Relaxed structures: Ba3C

Biaxial strain was applied to Ba3C in the (0001) plane. Positive strain is tensile. The atoms and the rest of the lattice relaxed, so that the only stress is the imposed one.

Ba3C (P63/mcm), -1% biaxial strain in the (0001) plane, relaxed in PBE (VASP):
{"group": "P6_3/mcm", "cell": {"a": 7.701, "c": 7.374}, "sites": [["Ba", "6g", 0, 0.276, 0.25], ["C", "2b", 0, 0, 0]]}

Ba3C (P63/mcm), -0.5% biaxial strain in the (0001) plane, relaxed in PBE (VASP):
{"group": "P6_3/mcm", "cell": {"a": 7.74, "c": 7.372}, "sites": [["Ba", "6g", 0, 0.2749, 0.25], ["C", "2b", 0, 0, 0]]}

Ba3C (P63/mcm), +0.5% biaxial strain in the (0001) plane, relaxed in PBE (VASP):
{"group": "P6_3/mcm", "cell": {"a": 7.818, "c": 7.369}, "sites": [["Ba", "6g", 0, 0.2727, 0.25], ["C", "2b", 0, 0, 0]]}

Ba3C (P63/mcm), +1% biaxial strain in the (0001) plane, relaxed in PBE (VASP):
{"group": "P6_3/mcm", "cell": {"a": 7.856, "c": 7.367}, "sites": [["Ba", "6g", 0, 0.2715, 0.25], ["C", "2b", 0, 0, 0]]}

Ba3C (P63/mcm), +1% biaxial strain in the (0001) plane, other dimensions held, relaxed in PBE (VASP):
{"group": "P6_3/mcm", "cell": {"a": 7.856, "c": 7.37}, "sites": [["Ba", "6g", 0, 0.2715, 0.25], ["C", "2b", 0, 0, 0]]}
